Cd2SnSe4 (I-42m)

The starting structure is a calculated one from the Alexandria database (agm005931079).

Method
r2SCAN: meta-GGA DFT (our DFT code), gave the structure
HSE06: hybrid DFT (our DFT code), at the r2SCAN geometry
PBEsol: plane-wave DFT (our DFT code), relaxed for itself

Computing times, on virtual CPUs of a shared AMD EPYC server
Method | k-points | One run
r2SCAN (our DFT code) | 6×6×6 | 78 s on 1 CPU
PBEsol (our DFT code) | 6×6×6 | 72 s on 1 CPU
r2SCAN (our DFT code, second run) | 6×6×6 | 47 s on 1 CPU
TASK (VASP) | 6×6×6 | not given
r2SCAN50 (our DFT code) | 3×3×3 | 74 s on 2 CPUs
HSE06 (our DFT code) | 3×3×3 | 64 s on 1 CPU
One run is the wall time to compute the 7-atom cell from scratch, at fixed geometry with those k-points, plus any analysis of its bands, orbitals and charges, which differs between methods.

Structure
The crystal is tetragonal (I-42m). Its primitive cell in extended XYZ format, in Å:
7
Lattice="-3.0522 3.0522 5.6373 3.0522 -3.0522 5.6373 3.0522 3.0522 -5.6373" pbc="T T T"
Se 1.487 -1.487 4.375
Se 1.565 1.565 1.262
Se -1.487 1.487 4.375
Se 1.487 1.487 6.899
Cd 3.052 0 2.819
Cd 0 3.052 2.819
Sn 0 0 0

Cd has 4 Se at 2.66 Å; Sn has 4 Se at 2.55 Å.

Properties
Property | r2SCAN | HSE06 | PBEsol
Band gap (eV) | 1.52 | 1.97 | 0.89
Formation energy (eV/atom) | −0.606 | n/a | −0.448
Volume per atom (Å³) | 30.01 | n/a | 28.69
Mean static permittivity | 9.6 | n/a | n/a
Bulk modulus (GPa) | n/a | n/a | 26
Harmonic-mean electron mass (m_e) | 0.180 | n/a | 0.122

In r2SCAN the gap is direct; the valence edge is mainly Se p; the conduction edge is mainly Se p and Cd s. r2SCAN50 typically makes a semiconductor's gap 2.2 eV too wide. The hybrid r2SCAN50 in our DFT code disagrees on the band gap, giving 4.26 eV. TASK in the program VASP disagrees on the harmonic-mean electron mass, giving 0.279 m_e.

Stability
At 0 K, r2SCAN finds no imaginary vibration at the zone centre.